Relaxed structures: Pb2GeBr6

In Pb2GeBr6, one Pb atom in 6 was replaced by Sn or Sb. All runs used one cell of 27 atoms, in which the atoms and the lattice relaxed.

Sn substituting for Pb in Pb2GeBr6 (P-31m), 1 in 6, relaxed in r2SCAN+rVV10:
{"group": "R32", "cell": {"a": 12.735, "c": 19.11}, "sites": [["Br", "18f", 0.1027, 0.226, 0.0864], ["Br", "18f", 0.1031, 0.5403, 0.0871], ["Br", "18f", 0.1038, 0.2291, 0.7534], ["Ge", "9d", 0, 0.3327, 0], ["Pb", "6c", 0, 0, 0.3339], ["Pb", "9d", 0, 0.6674, 0], ["Sn", "3a", 0, 0, 0]]}

Sn substituting for Pb in Pb2GeBr6 (P-31m), 1 in 6, relaxed in rVV10:
{"group": "R32", "cell": {"a": 12.916, "c": 18.835}, "sites": [["Br", "18f", 0.103, 0.2258, 0.5891], ["Br", "18f", 0.1037, 0.5417, 0.5899], ["Br", "18f", 0.1043, 0.2286, 0.2562], ["Ge", "9e", 0, 0.3326, 0.5], ["Pb", "6c", 0, 0, 0.166], ["Pb", "9e", 0, 0.6671, 0.5], ["Sn", "3b", 0, 0, 0.5]]}

Sb substituting for Pb in Pb2GeBr6 (P-31m), 1 in 6, spin-polarized, relaxed in r2SCAN+rVV10 (doubtful: the cell's symmetry or starting geometry may have kept it from a lower structure):
{"group": "R32", "cell": {"a": 12.891, "c": 18.676}, "sites": [["Br", "18f", 0.1023, 0.2277, 0.5818], ["Br", "18f", 0.1025, 0.2264, 0.2537], ["Br", "18f", 0.1031, 0.5423, 0.5893], ["Ge", "9e", 0, 0.3354, 0.5], ["Pb", "6c", 0, 0, 0.1647], ["Pb", "9e", 0, 0.6632, 0.5], ["Sb", "3b", 0, 0, 0.5]]}

Sb substituting for Pb in Pb2GeBr6 (P-31m), 1 in 6, spin-polarized, relaxed in rVV10 (doubtful: the cell's symmetry or starting geometry may have kept it from a lower structure):
{"group": "R32", "cell": {"a": 13.065, "c": 18.433}, "sites": [["Br", "18f", 0.1014, 0.2205, 0.5861], ["Br", "18f", 0.1015, 0.5408, 0.5913], ["Br", "18f", 0.1031, 0.2262, 0.2556], ["Ge", "9e", 0, 0.3352, 0.5], ["Pb", "6c", 0, 0, 0.1642], ["Pb", "9e", 0, 0.6651, 0.5], ["Sb", "3b", 0, 0, 0.5]]}
